Relaxed structures: PbSnSSe

In PbSnSSe, every Pb atom was replaced by Ge or Cd. Each began in the structure of PbSnSSe, and the atoms and the lattice relaxed within its symmetry.

PbSnSSe (R3m), relaxed in PBEsol (VASP):
{"group": "R3m", "cell": {"a": 4.189, "c": 20.529}, "sites": [["Pb", "3a", 0, 0, 0.4967], ["S", "3a", 0, 0, 0.7471], ["Se", "3a", 0, 0, 0.2528], ["Sn", "3a", 0, 0, 0.0035]]}

PbSnSSe (R3m), relaxed in LDA (CP2K):
{"group": "R3m", "cell": {"a": 4.138, "c": 20.276}, "sites": [["Pb", "3a", 0, 0, 0.5028], ["S", "3a", 0, 0, 0.2528], ["Se", "3a", 0, 0, 0.7481], ["Sn", "3a", 0, 0, 0.9964]]}

GeSnSSe (R3m), relaxed in PBEsol (VASP):
{"group": "R3m", "cell": {"a": 3.982, "c": 19.93}, "sites": [["Ge", "3a", 0, 0, 0.4986], ["S", "3a", 0, 0, 0.2492], ["Se", "3a", 0, 0, 0.7606], ["Sn", "3a", 0, 0, 0.9917]]}

GeSnSSe (R3m), relaxed in LDA (CP2K):
{"group": "R3m", "cell": {"a": 3.947, "c": 19.87}, "sites": [["Ge", "3a", 0, 0, 0.4977], ["S", "3a", 0, 0, 0.2501], ["Se", "3a", 0, 0, 0.7612], ["Sn", "3a", 0, 0, 0.9911]]}

CdSnSSe (R3m), unstable to distortion according to a learned potential, relaxed in PBEsol (VASP):
{"group": "R3m", "cell": {"a": 4.053, "c": 19.49}, "sites": [["Cd", "3a", 0, 0, 0.4953], ["S", "3a", 0, 0, 0.7567], ["Se", "3a", 0, 0, 0.2451], ["Sn", "3a", 0, 0, 0.003]]}

CdSnSSe (R3m), unstable to distortion according to a learned potential, relaxed in LDA (CP2K):
{"group": "R3m", "cell": {"a": 4.026, "c": 19.322}, "sites": [["Cd", "3a", 0, 0, 0.4956], ["S", "3a", 0, 0, 0.7564], ["Se", "3a", 0, 0, 0.2454], ["Sn", "3a", 0, 0, 0.0026]]}

CdSnSSe (R3m), held on the lattice of PbSnSSe, relaxed in PBEsol (VASP):
{"group": "R3m", "cell": {"a": 4.188, "c": 20.528}, "sites": [["Cd", "3a", 0, 0, 0.4842], ["S", "3a", 0, 0, 0.7669], ["Se", "3a", 0, 0, 0.2525], ["Sn", "3a", 0, 0, 0.9964]]}

CdSnSSe (R3m), held on the lattice of PbSnSSe, relaxed in LDA (CP2K):
{"group": "R3m", "cell": {"a": 4.137, "c": 20.288}, "sites": [["Cd", "3a", 0, 0, 0.4866], ["S", "3a", 0, 0, 0.765], ["Se", "3a", 0, 0, 0.2513], ["Sn", "3a", 0, 0, 0.997]]}
